Relaxed structures: Ni3CuIn2

Hydrostatic pressure was applied to Ni3CuIn2. The atoms and the lattice relaxed at each pressure.

Ni3CuIn2 (P-6m2), at 3 GPa, relaxed in PBEsol (VASP):
{"group": "P-6m2", "cell": {"a": 4.243, "c": 5.181}, "sites": [["Cu", "1f", "2/3", "1/3", 0.5], ["In", "1d", "1/3", "2/3", 0.5], ["In", "1e", "2/3", "1/3", 0], ["Ni", "1c", "1/3", "2/3", 0], ["Ni", "2g", 0, 0, 0.2486]]}

Ni3CuIn2 (P-6m2), at 6 GPa, relaxed in PBEsol (VASP):
{"group": "P-6m2", "cell": {"a": 4.22, "c": 5.147}, "sites": [["Cu", "1f", "2/3", "1/3", 0.5], ["In", "1d", "1/3", "2/3", 0.5], ["In", "1e", "2/3", "1/3", 0], ["Ni", "1c", "1/3", "2/3", 0], ["Ni", "2g", 0, 0, 0.2487]]}

Ni3CuIn2 (P-6m2), at 12 GPa, relaxed in PBEsol (VASP):
{"group": "P-6m2", "cell": {"a": 4.178, "c": 5.088}, "sites": [["Cu", "1f", "2/3", "1/3", 0.5], ["In", "1d", "1/3", "2/3", 0.5], ["In", "1e", "2/3", "1/3", 0], ["Ni", "1c", "1/3", "2/3", 0], ["Ni", "2g", 0, 0, 0.2488]]}
